Relaxed structures: GaN

Superlattices of GaN and AlN were built with (111) interfaces. Each has n planes of Ga and then n of Al, and n was varied. Each stands free: its atoms and lattice relaxed, so the two kinds of layer share one in-plane lattice. The two pure crystals are given unstrained, in the same structure.

GaN (F-43m), relaxed in r2SCAN (VASP):
{"group": "F-43m", "cell": {"a": 4.506}, "sites": [["Ga", "4a", 0, 0, 0], ["N", "4c", 0.25, 0.25, 0.25]]}

AlGaN2 (R3m), 1 + 1 superlattice, relaxed in r2SCAN (VASP):
{"group": "R3m", "cell": {"a": 3.137, "c": 15.372}, "sites": [["Al", "3a", 0, 0, 0.9997], ["Ga", "3a", 0, 0, 0.5003], ["N", "3a", 0, 0, 0.1222], ["N", "3a", 0, 0, 0.6278]]}

AlGaN2 (R3m), 1 + 1 superlattice, relaxed in PBEsol (VASP):
{"group": "R3m", "cell": {"a": 3.138, "c": 15.366}, "sites": [["Al", "3a", 0, 0, 0.9997], ["Ga", "3a", 0, 0, 0.5002], ["N", "3a", 0, 0, 0.1226], ["N", "3a", 0, 0, 0.6275]]}

AlGaN2 (R3m), 1 + 1 superlattice, relaxed in HSE06 (VASP):
{"group": "R3m", "cell": {"a": 3.133, "c": 15.344}, "sites": [["Al", "3a", 0, 0, 0.9999], ["Ga", "3a", 0, 0, 0.5001], ["N", "3a", 0, 0, 0.1225], ["N", "3a", 0, 0, 0.6276]]}

AlGaN2 (R3m), 1 + 1 superlattice, relaxed in LDA (SIESTA):
{"group": "R3m", "cell": {"a": 3.116, "c": 15.263}, "sites": [["Al", "3a", 0, 0, 0.0003], ["Ga", "3a", 0, 0, 0.4998], ["N", "3a", 0, 0, 0.3723], ["N", "3a", 0, 0, 0.8776]]}

AlGaN2 (R3m), 2 + 2 superlattice, relaxed in r2SCAN (VASP):
{"group": "R3m", "cell": {"a": 3.137, "c": 30.753}, "sites": [["Al", "3a", 0, 0, 0.2509], ["Al", "3a", 0, 0, 0.9991], ["Ga", "3a", 0, 0, 0.5009], ["Ga", "3a", 0, 0, 0.749], ["N", "3a", 0, 0, 0.1898], ["N", "3a", 0, 0, 0.4376], ["N", "3a", 0, 0, 0.6852], ["N", "3a", 0, 0, 0.9375]]}

AlGaN2 (R3m), 2 + 2 superlattice, relaxed in PBEsol (VASP):
{"group": "R3m", "cell": {"a": 3.138, "c": 30.744}, "sites": [["Al", "3a", 0, 0, 0.2509], ["Al", "3a", 0, 0, 0.9992], ["Ga", "3a", 0, 0, 0.5008], ["Ga", "3a", 0, 0, 0.7491], ["N", "3a", 0, 0, 0.1894], ["N", "3a", 0, 0, 0.4376], ["N", "3a", 0, 0, 0.6855], ["N", "3a", 0, 0, 0.9375]]}

AlGaN2 (R3m), 2 + 2 superlattice, relaxed in HSE06 (VASP):
{"group": "R3m", "cell": {"a": 3.134, "c": 30.714}, "sites": [["Al", "3a", 0, 0, 0.0009], ["Al", "3a", 0, 0, 0.7491], ["Ga", "3a", 0, 0, 0.2509], ["Ga", "3a", 0, 0, 0.4991], ["N", "3a", 0, 0, 0.0625], ["N", "3a", 0, 0, 0.3146], ["N", "3a", 0, 0, 0.5624], ["N", "3a", 0, 0, 0.8104]]}

AlGaN2 (P3m1), 3 + 3 superlattice, relaxed in r2SCAN (VASP):
{"group": "P3m1", "cell": {"a": 3.137, "c": 15.379}, "sites": [["Al", "1a", 0, 0, 0.0037], ["Al", "1b", "1/3", "2/3", 0.1668], ["Al", "1c", "2/3", "1/3", 0.3296], ["Ga", "1a", 0, 0, 0.4964], ["Ga", "1b", "1/3", "2/3", 0.6666], ["Ga", "1c", "2/3", "1/3", 0.8372], ["N", "1a", 0, 0, 0.1267], ["N", "1a", 0, 0, 0.623], ["N", "1b", "1/3", "2/3", 0.2899], ["N", "1b", "1/3", "2/3", 0.7933], ["N", "1c", "2/3", "1/3", 0.452], ["N", "1c", "2/3", "1/3", 0.9648]]}

AlGaN2 (P3m1), 3 + 3 superlattice, relaxed in PBEsol (VASP):
{"group": "P3m1", "cell": {"a": 3.138, "c": 15.375}, "sites": [["Al", "1a", 0, 0, 0.0031], ["Al", "1b", "1/3", "2/3", 0.1668], ["Al", "1c", "2/3", "1/3", 0.3301], ["Ga", "1a", 0, 0, 0.4968], ["Ga", "1b", "1/3", "2/3", 0.6665], ["Ga", "1c", "2/3", "1/3", 0.8366], ["N", "1a", 0, 0, 0.1266], ["N", "1a", 0, 0, 0.6233], ["N", "1b", "1/3", "2/3", 0.2902], ["N", "1b", "1/3", "2/3", 0.793], ["N", "1c", "2/3", "1/3", 0.4529], ["N", "1c", "2/3", "1/3", 0.9639]]}

AlGaN2 (P3m1), 3 + 3 superlattice, relaxed in HSE06 (VASP):
{"group": "P3m1", "cell": {"a": 3.131, "c": 15.344}, "sites": [["Al", "1a", 0, 0, 0.0036], ["Al", "1b", "1/3", "2/3", 0.1669], ["Al", "1c", "2/3", "1/3", 0.3299], ["Ga", "1a", 0, 0, 0.4964], ["Ga", "1b", "1/3", "2/3", 0.6665], ["Ga", "1c", "2/3", "1/3", 0.8369], ["N", "1a", 0, 0, 0.1268], ["N", "1a", 0, 0, 0.6231], ["N", "1b", "1/3", "2/3", 0.2901], ["N", "1b", "1/3", "2/3", 0.7932], ["N", "1c", "2/3", "1/3", 0.4524], ["N", "1c", "2/3", "1/3", 0.9643]]}

AlN (F-43m), relaxed in r2SCAN (VASP):
{"group": "F-43m", "cell": {"a": 4.367}, "sites": [["Al", "4a", 0, 0, 0], ["N", "4c", 0.25, 0.25, 0.25]]}
